Crystal record: CsK3Cl4 (Im-3m)

CsK3Cl4 was derived from CsCl (Pm-3m) by replacing 75% of the Cs by K in an ordered pattern.

LDA: plane-wave DFT (Quantum ESPRESSO), gave the structure
HSE06@PBE: hybrid DFT (GPAW), at the LDA geometry
r2SCAN: meta-GGA DFT (VASP), relaxed for itself
PBE: plane-wave DFT (VASP), relaxed for itself

Computing times, on virtual CPUs of a shared server
Method | k-points | One run
LDA (Quantum ESPRESSO) | 4×4×4 | 1.9 min on 1 CPU
PBE (VASP) | 4×4×4 | not given
r2SCAN (VASP) | 4×4×4 | not given
HSE06@PBE (GPAW) | 3×3×3 | not given
One run is the wall time to compute the 8-atom cell from scratch, at fixed geometry with those k-points, plus any analysis of its bands, orbitals and charges, which differs between methods.

The crystal is cubic (Im-3m). Its primitive cell in POSCAR format:
CsK3Cl4
1.0
-3.7456 3.7456 3.7456
3.7456 3.7456 3.7456
3.7456 3.7456 -3.7456
Cl K Cs
4 3 1
Direct
0 0.5 0
0 0 0.5
0.5 0.5 0.5
0.5 0 0
0 0 0
0 0.5 0.5
0.5 0.5 0
0.5 0 0.5

Property | LDA | HSE06@PBE | r2SCAN | PBE
Band gap (eV) | 4.89 | 6.61 | 5.59 | 4.65
Formation energy (eV/atom) | −2.094 | n/a | −2.154 | −1.889
Volume per atom (Å³) | 26.28 | n/a | 29.54 | 30.98
Mean static permittivity | 8.9 | n/a | n/a | 16.2
Bulk modulus (GPa) | 28 | n/a | n/a | 17
Harmonic-mean electron mass (m_e) | 0.387 | n/a | 0.416 | n/a
Harmonic-mean hole mass (m_e) | n/a | n/a | 1.66 | n/a
Mean electronic permittivity | 2.92 | n/a | n/a | 2.60
Shear modulus (GPa) | 15 | n/a | n/a | 8

In LDA the gap is direct in this ordered cell; the valence edge is mainly Cl p; the conduction edge is mainly K s and Cl s.

At 0 K, LDA finds no imaginary vibration at the zone centre, though PBE finds it unstable, with imaginary vibration at the zone centre (down to 40i cm⁻¹). Its LDA energy of mixing from CsCl and KCl in the Pm-3m structure is +36 meV/atom.